Relaxed structures: CuInS2

In CuInS2, one S atom in 16 was replaced by C or Ge. All runs used one cell of 32 atoms, in which the atoms and the lattice relaxed.

C substituting for S in CuInS2 (I-42d), 1 in 16, relaxed in r2SCAN:
32
Lattice="5.4373 5.5421 -0.0529 -5.4373 5.5421 0.0529 5.3306 0 10.9333" pbc="T T T"
Cu 0.02 5.552 0.021
Cu 5.439 5.552 -0.023
In -2.625 2.798 0.129
S 1.222 4.149 1.396
S -1.251 6.886 1.386
S 1.204 9.682 1.38
S 4.38 6.949 1.473
Cu -0.083 8.333 2.731
In 2.741 5.558 2.758
In -2.892 5.685 2.914
Cu 0.319 2.663 3.064
C 1.319 1.409 4.107
S -1.392 3.982 4.079
S 4.031 3.982 4.134
S 1.319 7.089 4.107
Cu 2.32 2.663 5.149
In 5.531 5.685 5.299
In -0.103 5.558 5.455
Cu 2.721 8.333 5.483
S 3.696 1.407 6.687
S 1.417 4.149 6.818
S 6.872 4.139 6.78
S 3.89 6.886 6.827
In 5.264 2.798 8.084
Cu 8.075 5.552 8.13
Cu 2.619 5.552 8.193
In 5.37 8.302 8.207
S 1.2 6.782 9.54
S 3.985 4.321 9.573
S 6.77 6.782 9.607
S 3.985 9.867 9.573
In 2.599 8.302 10.94

C substituting for S in CuInS2 (I-42d), 1 in 16, relaxed in PBEsol:
32
Lattice="5.4204 5.4315 -0.0292 -5.4204 5.4315 0.0292 5.3621 0 10.9728" pbc="T T T"
Cu 0.012 5.413 0.027
Cu 5.427 5.435 -0.004
In -2.67 2.737 0.095
S 1.186 4.036 1.403
S -1.197 6.751 1.4
S 4.322 6.796 1.443
S 1.188 9.521 1.411
Cu -0.06 8.178 2.748
In 2.726 5.418 2.773
In -2.877 5.636 2.931
Cu 0.232 2.591 2.976
C 1.333 1.518 4.118
S -1.374 3.878 4.067
S 1.333 6.971 4.118
S 4.041 3.878 4.17
Cu 2.434 2.591 5.261
In 5.544 5.636 5.306
In -0.059 5.418 5.464
Cu 2.726 8.178 5.489
S 3.765 1.365 6.764
S 1.48 4.036 6.834
S 6.899 4.089 6.796
S 3.863 6.751 6.837
In 5.336 2.737 8.142
Cu 2.654 5.413 8.21
Cu 8.08 5.435 8.182
In 5.368 8.123 8.233
S 4.014 4.247 9.605
S 1.27 6.606 9.576
S 6.759 6.606 9.633
S 4.014 9.697 9.605
In 2.66 8.123 10.976

C substituting for S in CuInS2 (I-42d), 1 in 16, relaxed in r2SCAN+D3(BJ):
32
Lattice="5.4032 5.5209 -0.056 -5.4032 5.5209 0.056 5.2903 0 10.8634" pbc="T T T"
Cu 0.002 0.013 0.031
Cu 0.023 5.534 0.018
In -2.597 2.787 0.137
S 1.21 4.135 1.387
S -1.244 6.858 1.375
S 1.191 9.639 1.369
S 4.369 6.925 1.473
In 2.726 5.54 2.741
Cu -0.089 8.301 2.715
In -2.874 5.657 2.892
Cu 0.326 2.66 3.047
S -1.383 3.961 4.049
C 1.308 1.394 4.081
S 4 3.961 4.113
S 1.308 7.066 4.081
Cu 2.291 2.66 5.114
In 5.491 5.657 5.27
In -0.109 5.54 5.42
Cu 2.706 8.301 5.446
S 3.651 1.404 6.633
S 6.829 4.118 6.736
S 1.407 4.135 6.774
S 3.861 6.858 6.786
In 5.214 2.787 8.024
Cu 2.594 5.534 8.143
Cu 8.018 5.534 8.074
In 5.336 8.271 8.158
S 3.954 4.309 9.512
S 1.178 6.754 9.477
S 6.729 6.754 9.548
S 3.954 9.833 9.512
In 2.571 8.271 10.867

Ge substituting for S in CuInS2 (I-42d), 1 in 16, relaxed in r2SCAN:
32
Lattice="5.5195 5.5402 -0.0534 -5.5195 5.5402 0.0534 5.4123 0 11.1385" pbc="T T T"
In 2.779 8.267 -0.013
Cu 0.002 11.013 0.034
S 1.29 4.198 1.308
S -1.194 6.834 1.361
S 4.348 6.883 1.408
S 1.237 9.606 1.378
Cu -0.144 3.035 2.638
In 2.774 5.525 2.823
Cu -0.04 8.262 2.763
In -2.911 5.644 2.856
Ge 1.34 1.929 4.184
S -1.488 3.971 4.201
S 4.167 3.971 4.166
S 1.34 7.034 4.184
In -0.094 5.525 5.544
In 5.591 5.644 5.511
Cu 2.72 8.262 5.604
Cu 2.823 3.035 5.73
S 3.851 1.343 6.906
S 6.962 4.066 6.936
S 3.873 6.834 7.007
S 1.389 4.198 7.059
In 5.42 2.727 8.327
Cu 8.197 5.472 8.28
In 5.388 8.248 8.346
Cu 2.649 5.536 8.451
S 6.854 6.733 9.681
S 4.046 4.244 9.753
S 1.237 6.733 9.825
S 4.046 9.812 9.753
Cu 5.443 5.536 11.054
In 2.703 8.248 11.16

Ge substituting for S in CuInS2 (I-42d), 1 in 16, relaxed in PBEsol:
32
Lattice="5.4799 5.4941 -0.0501 -5.4799 5.4941 0.0501 5.3794 0 11.0681" pbc="T T T"
In 2.755 8.199 -0.01
Cu 0.002 10.917 0.033
S 1.257 4.164 1.299
S -1.16 6.773 1.358
S 4.336 6.817 1.394
S 1.204 9.529 1.378
Cu -0.164 3.011 2.596
Cu -0.041 8.192 2.749
In 2.752 5.479 2.809
In -2.89 5.602 2.844
S 4.14 3.91 4.141
Ge 1.332 1.964 4.157
S -1.475 3.91 4.172
S 1.332 7.007 4.157
In -0.088 5.479 5.504
In 5.554 5.602 5.469
Cu 2.705 8.192 5.565
Cu 2.829 3.011 5.718
S 3.808 1.323 6.87
S 6.941 4.035 6.886
S 1.408 4.164 7.014
S 3.824 6.773 6.955
Cu 8.143 5.423 8.23
In 5.39 2.705 8.273
In 5.354 8.174 8.29
Cu 2.635 5.491 8.401
S 6.812 6.65 9.619
S 4.022 4.234 9.691
S 4.022 9.75 9.691
S 1.232 6.65 9.763
Cu 5.409 5.491 10.981
In 2.69 8.174 11.091

Ge substituting for S in CuInS2 (I-42d), 1 in 16, relaxed in r2SCAN+D3(BJ):
32
Lattice="5.4886 5.5098 -0.0561 -5.4886 5.5098 0.0561 5.376 0 11.0766" pbc="T T T"
In 2.768 8.219 -0.01
Cu 0.001 10.949 0.036
S 1.284 4.178 1.297
S -1.185 6.788 1.356
S 4.333 6.842 1.402
S 1.227 9.549 1.373
Cu -0.147 3.029 2.618
Cu -0.044 8.214 2.749
In 2.761 5.494 2.81
In -2.905 5.619 2.846
S 4.15 3.946 4.145
Ge 1.33 1.935 4.161
S -1.49 3.946 4.177
S 1.33 6.997 4.161
In -0.101 5.494 5.511
In 5.564 5.619 5.476
Cu 2.704 8.214 5.572
Cu 2.807 3.029 5.704
S 3.816 1.333 6.864
S 6.921 4.04 6.893
S 1.376 4.178 7.024
S 3.845 6.788 6.966
Cu 8.147 5.44 8.23
In 5.381 2.709 8.275
In 5.353 8.201 8.297
Cu 2.628 5.507 8.411
S 6.815 6.692 9.625
S 4.018 4.221 9.699
S 4.018 9.759 9.699
S 1.221 6.692 9.774
Cu 5.408 5.507 10.987
In 2.683 8.201 11.101
